Relaxed structures: NiAg2Mn2O6

Hydrostatic pressure was applied to NiAg2Mn2O6. The atoms and the lattice relaxed at each pressure.

NiAg2Mn2O6 (R3), spin-polarized, unstable to distortion according to a learned potential, relaxed in r2SCAN (VASP):
{"group": "R3", "cell": {"a": 5.0, "c": 17.361}, "sites": [["Ag", "3a", 0, 0, 0.1625], ["Ag", "3a", 0, 0, 0.8375], ["Mn", "3a", 0, 0, 0.3366], ["Mn", "3a", 0, 0, 0.6633], ["Ni", "3a", 0, 0, 0.9999], ["O", "9b", 0.0048, 0.357, 0.9412], ["O", "9b", 0.0244, 0.6853, 0.3922]]}

NiAg2Mn2O6 (R3), at 2 GPa, spin-polarized, relaxed in HSE06 (VASP):
{"group": "R3", "cell": {"a": 4.99, "c": 17.36}, "sites": [["Ag", "3a", 0, 0, 0.1625], ["Ag", "3a", 0, 0, 0.8375], ["Mn", "3a", 0, 0, 0.3364], ["Mn", "3a", 0, 0, 0.6636], ["Ni", "3a", 0, 0, 0.0001], ["O", "9b", 0.0055, 0.6463, 0.9416], ["O", "9b", 0.0256, 0.3385, 0.3917]]}

NiAg2Mn2O6 (R3), at 2 GPa, spin-polarized, relaxed in PBEsol (VASP):
{"group": "R3", "cell": {"a": 4.948, "c": 17.028}, "sites": [["Ag", "3a", 0, 0, 0.1624], ["Ag", "3a", 0, 0, 0.8375], ["Mn", "3a", 0, 0, 0.3372], ["Mn", "3a", 0, 0, 0.6627], ["Ni", "3a", 0, 0, 0.9999], ["O", "9b", 0.0038, 0.3552, 0.9399], ["O", "9b", 0.0237, 0.6842, 0.3935]]}

NiAg2Mn2O6 (R3), at 2 GPa, spin-polarized, relaxed in r2SCAN (VASP):
{"group": "R3", "cell": {"a": 4.981, "c": 17.243}, "sites": [["Ag", "3a", 0, 0, 0.1624], ["Ag", "3a", 0, 0, 0.8375], ["Mn", "3a", 0, 0, 0.3367], ["Mn", "3a", 0, 0, 0.6632], ["Ni", "3a", 0, 0, 0.9999], ["O", "9b", 0.0044, 0.3567, 0.9407], ["O", "9b", 0.0242, 0.6854, 0.3927]]}

NiAg2Mn2O6 (R3), at 4 GPa, spin-polarized, relaxed in HSE06 (VASP):
{"group": "R3", "cell": {"a": 4.971, "c": 17.244}, "sites": [["Ag", "3a", 0, 0, 0.1624], ["Ag", "3a", 0, 0, 0.8376], ["Mn", "3a", 0, 0, 0.3365], ["Mn", "3a", 0, 0, 0.6635], ["Ni", "3a", 0, 0, 0.0001], ["O", "9b", 0.0052, 0.6461, 0.9411], ["O", "9b", 0.0254, 0.3381, 0.3922]]}

NiAg2Mn2O6 (R3), at 4 GPa, spin-polarized, relaxed in PBEsol (VASP):
{"group": "R3", "cell": {"a": 4.928, "c": 16.929}, "sites": [["Ag", "3a", 0, 0, 0.1624], ["Ag", "3a", 0, 0, 0.8375], ["Mn", "3a", 0, 0, 0.3373], ["Mn", "3a", 0, 0, 0.6626], ["Ni", "3a", 0, 0, 0.9999], ["O", "9b", 0.0034, 0.3549, 0.9394], ["O", "9b", 0.0235, 0.6844, 0.394]]}

NiAg2Mn2O6 (R3), at 4 GPa, spin-polarized, relaxed in r2SCAN (VASP):
{"group": "R3", "cell": {"a": 4.962, "c": 17.136}, "sites": [["Ag", "3a", 0, 0, 0.1624], ["Ag", "3a", 0, 0, 0.8376], ["Mn", "3a", 0, 0, 0.3369], ["Mn", "3a", 0, 0, 0.6632], ["Ni", "3a", 0, 0, 0.0001], ["O", "9b", 0.0051, 0.6478, 0.9401], ["O", "9b", 0.0232, 0.3374, 0.3931]]}

NiAg2Mn2O6 (R3), at 6 GPa, spin-polarized, relaxed in HSE06 (VASP):
{"group": "R3", "cell": {"a": 4.952, "c": 17.138}, "sites": [["Ag", "3a", 0, 0, 0.1623], ["Ag", "3a", 0, 0, 0.8376], ["Mn", "3a", 0, 0, 0.3365], ["Mn", "3a", 0, 0, 0.6635], ["Ni", "3a", 0, 0, 0.9999], ["O", "9b", 0.0043, 0.3585, 0.9407], ["O", "9b", 0.0255, 0.6874, 0.3926]]}

NiAg2Mn2O6 (R3), at 6 GPa, spin-polarized, relaxed in PBEsol (VASP):
{"group": "R3", "cell": {"a": 4.909, "c": 16.839}, "sites": [["Ag", "3a", 0, 0, 0.1625], ["Ag", "3a", 0, 0, 0.8376], ["Mn", "3a", 0, 0, 0.3375], ["Mn", "3a", 0, 0, 0.6627], ["Ni", "3a", 0, 0, 0.0002], ["O", "9b", 0.0055, 0.6488, 0.9388], ["O", "9b", 0.0213, 0.3364, 0.3944]]}

NiAg2Mn2O6 (R3), at 6 GPa, spin-polarized, relaxed in r2SCAN (VASP):
{"group": "R3", "cell": {"a": 4.944, "c": 17.036}, "sites": [["Ag", "3a", 0, 0, 0.1623], ["Ag", "3a", 0, 0, 0.8376], ["Mn", "3a", 0, 0, 0.3368], ["Mn", "3a", 0, 0, 0.6632], ["Ni", "3a", 0, 0, 0.9999], ["O", "9b", 0.0036, 0.3562, 0.9397], ["O", "9b", 0.0237, 0.6858, 0.3937]]}
